Computed properties of SrYAgSe3 (Cmcm)

The starting structure is a calculated one, made by putting other elements into a structure from the Materials Project or the Crystallography Open Database and relaxing it with the learned potential PET-OMat.

r2SCAN: meta-GGA DFT (VASP), gave the structure
HSE06: hybrid DFT (VASP), at the r2SCAN geometry
PBEsol: plane-wave DFT (VASP), relaxed for itself

Computing times, on virtual CPUs of a shared AMD EPYC server
Method | k-points | One run
r2SCAN (VASP) | 7×7×3 | not given
r2SCAN (GPAW) | 7×7×3 | 6.9 min on 8 CPUs
PBEsol (VASP) | 7×7×3 | not given
r2SCAN+rVV10 (VASP) | 7×7×3 | not given
TASK (GPAW) | 7×7×3 | 7.4 min on 8 CPUs
HSE06 (VASP) | 4×4×2 | not given
One run is the wall time to compute the 12-atom cell from scratch, at fixed geometry with those k-points, plus any analysis of its bands, orbitals and charges, which differs between methods.

The crystal is orthorhombic (Cmcm). Its primitive cell in POSCAR format:
SrYAgSe3
1.0
-6.9115 0 2.0915
6.9115 0 2.0915
0 10.7057 0
Se Sr Y Ag
6 2 2 2
Direct
0.9111 0.0889 0.25
0.0889 0.9111 0.75
0.6401 0.3599 0.0554
0.3599 0.6401 0.9446
0.3599 0.6401 0.5554
0.6401 0.3599 0.4446
0.2453 0.7547 0.25
0.7547 0.2453 0.75
0 0 0
0 0 0.5
0.5273 0.4727 0.25
0.4727 0.5273 0.75

Sr has 6 Se at 3.10 to 3.29 Å.

At 0 K, the machine-learned potential MACE-MPA-0 finds a vibration that is very soft or unstable.

Property | r2SCAN | HSE06 | PBEsol
Band gap (eV) | 1.78 | 2.24 | 1.25
Formation energy (eV/atom) | −1.754 | n/a | −1.531
Volume per atom (Å³) | 25.79 | n/a | 24.66
Harmonic-mean electron mass (m_e) | 0.701 | n/a | 0.729
Harmonic-mean hole mass (m_e) | 0.48 | n/a | 0.36

In r2SCAN the gap is indirect; the valence edge is mainly Se p and Ag d; the conduction edge is mainly Y d.